Crystal record: LaNi4In6 (I-42m)

The starting structure is a calculated one from the Alexandria database (agm006055810).

We optimised the atoms and lattice with plane-wave r2SCAN in our DFT code, keeping the symmetry. We then ran the hybrid HSE06 (our DFT code) on the result. For comparison we relaxed it with PBEsol (our DFT code) and the machine-learned potential PET-OMat-S.

Computing times, on virtual CPUs of a shared AMD EPYC server
Method | k-points | One run
r2SCAN (our DFT code) | 7×7×7 | 2.4 min on 1 CPU
r2SCAN (VASP) | 7×7×7 | not given
PBEsol (our DFT code) | 7×7×7 | 92 s on 1 CPU
r2SCAN (our DFT code, second run) | 7×7×7 | 83 s on 1 CPU
v2-sregTM (VASP) | 7×7×7 | not given
HSE06 (our DFT code) | 7×7×7 | 87 s on 16 CPUs
HISS (our DFT code) | 7×7×7 | 79 s on 16 CPUs
PET-OMat-S | n/a | under 1 s on 1 CPU
One run is the wall time to compute the 11-atom cell from scratch, at fixed geometry with those k-points, plus any analysis of its bands, orbitals and charges, which differs between methods.

The properties listed below are for a state with no moment on Ni. HSE06 tends to make a metal's bands too wide and its moments too large, so a GGA is often nearer to measurement. The density of states is a broadened average over interpolated bands, and can be 20% or more from the value at the Fermi level itself.

Property | r2SCAN | HSE06 | PBEsol | PET-OMat-S
Formation energy (eV/atom) | −0.352 | n/a | −0.329 | −0.303
Volume per atom (Å³) | 19.56 | n/a | 19.14 | 20.02
Bulk modulus (GPa) | n/a | n/a | 98 | 86
Density of states within 0.4 eV of E_F (states/eV per atom) | 0.41 | 0.34 | 0.46 | n/a
Shear modulus (GPa) | n/a | n/a | 55 | 44
Debye temperature from elasticity (K) | n/a | n/a | 317 | 286
Highest phonon at Γ (cm⁻¹) | n/a | n/a | 252 | 240

It has no band gap in r2SCAN. It has none in HSE06 or HISS either.

At 0 K, PBEsol finds no imaginary vibration at the zone centre.

The crystal is tetragonal (I-42m). Its primitive cell in extended XYZ format, in Å:
11
Lattice="-3.362 3.362 4.76 3.362 -3.362 4.76 3.362 3.362 -4.76" pbc="T T T"
Ni 1.092 -1.092 4.076
Ni 2.27 2.27 0.684
Ni -1.092 1.092 4.076
Ni 1.092 1.092 5.444
In 3.362 0 0
In 0 3.362 0
In 1.232 -1.232 6.727
In 2.13 2.13 -1.967
In -1.232 1.232 6.727
In 1.232 1.232 2.793
La 0 0 0